Relaxed structures: Sn4Ge2S3Te3

In Sn4Ge2S3Te3, every Ge atom was replaced by Cd or Pb. Each began in the structure of Sn4Ge2S3Te3, and the atoms and the lattice relaxed within its symmetry.

Sn4Ge2S3Te3 (P3m1), unstable to distortion according to a learned potential, relaxed in PBEsol (VASP):
{"group": "P3m1", "cell": {"a": 4.164, "c": 20.312}, "sites": [["Ge", "1a", 0, 0, 0.2417], ["Ge", "1a", 0, 0, 0.7595], ["S", "1a", 0, 0, 0.0162], ["S", "1b", "1/3", "2/3", 0.1731], ["S", "1c", "2/3", "1/3", 0.3091], ["Sn", "1b", "1/3", "2/3", 0.3856], ["Sn", "1b", "1/3", "2/3", 0.9401], ["Sn", "1c", "2/3", "1/3", 0.097], ["Sn", "1c", "2/3", "1/3", 0.5788], ["Te", "1a", 0, 0, 0.4818], ["Te", "1b", "1/3", "2/3", 0.6751], ["Te", "1c", "2/3", "1/3", 0.842]]}

Sn4Cd2S3Te3 (P3m1), unstable to distortion according to a learned potential, relaxed in PBEsol (VASP):
{"group": "P3m1", "cell": {"a": 4.209, "c": 20.227}, "sites": [["Cd", "1a", 0, 0, 0.2412], ["Cd", "1a", 0, 0, 0.7595], ["S", "1a", 0, 0, 0.0168], ["S", "1b", "1/3", "2/3", 0.1728], ["S", "1c", "2/3", "1/3", 0.3103], ["Sn", "1b", "1/3", "2/3", 0.3864], ["Sn", "1b", "1/3", "2/3", 0.9412], ["Sn", "1c", "2/3", "1/3", 0.0951], ["Sn", "1c", "2/3", "1/3", 0.5774], ["Te", "1a", 0, 0, 0.482], ["Te", "1b", "1/3", "2/3", 0.6734], ["Te", "1c", "2/3", "1/3", 0.844]]}

Sn4Pb2S3Te3 (P3m1), relaxed in PBEsol (VASP):
{"group": "P3m1", "cell": {"a": 4.291, "c": 20.94}, "sites": [["Pb", "1a", 0, 0, 0.2414], ["Pb", "1a", 0, 0, 0.759], ["S", "1a", 0, 0, 0.0161], ["S", "1b", "1/3", "2/3", 0.163], ["S", "1c", "2/3", "1/3", 0.3206], ["Sn", "1b", "1/3", "2/3", 0.3916], ["Sn", "1b", "1/3", "2/3", 0.9451], ["Sn", "1c", "2/3", "1/3", 0.0902], ["Sn", "1c", "2/3", "1/3", 0.5729], ["Te", "1a", 0, 0, 0.4826], ["Te", "1b", "1/3", "2/3", 0.6628], ["Te", "1c", "2/3", "1/3", 0.8548]]}

Sn4Cd2S3Te3 (P3m1), held on the lattice of Sn4Ge2S3Te3, relaxed in r2SCAN (VASP):
{"group": "P3m1", "cell": {"a": 4.187, "c": 21.537}, "sites": [["Cd", "1a", 0, 0, 0.2425], ["Cd", "1a", 0, 0, 0.7588], ["S", "1a", 0, 0, 0.0158], ["S", "1b", "1/3", "2/3", 0.1729], ["S", "1c", "2/3", "1/3", 0.311], ["Sn", "1b", "1/3", "2/3", 0.3894], ["Sn", "1b", "1/3", "2/3", 0.9386], ["Sn", "1c", "2/3", "1/3", 0.0947], ["Sn", "1c", "2/3", "1/3", 0.5782], ["Te", "1a", 0, 0, 0.483], ["Te", "1b", "1/3", "2/3", 0.6725], ["Te", "1c", "2/3", "1/3", 0.8427]]}

Sn4Cd2S3Te3 (P3m1), held on the lattice of Sn4Ge2S3Te3, relaxed in PBEsol (VASP):
{"group": "P3m1", "cell": {"a": 4.159, "c": 20.385}, "sites": [["Cd", "1a", 0, 0, 0.2411], ["Cd", "1a", 0, 0, 0.7595], ["S", "1a", 0, 0, 0.0168], ["S", "1b", "1/3", "2/3", 0.1728], ["S", "1c", "2/3", "1/3", 0.3103], ["Sn", "1b", "1/3", "2/3", 0.3866], ["Sn", "1b", "1/3", "2/3", 0.9409], ["Sn", "1c", "2/3", "1/3", 0.095], ["Sn", "1c", "2/3", "1/3", 0.5775], ["Te", "1a", 0, 0, 0.4821], ["Te", "1b", "1/3", "2/3", 0.6734], ["Te", "1c", "2/3", "1/3", 0.8439]]}
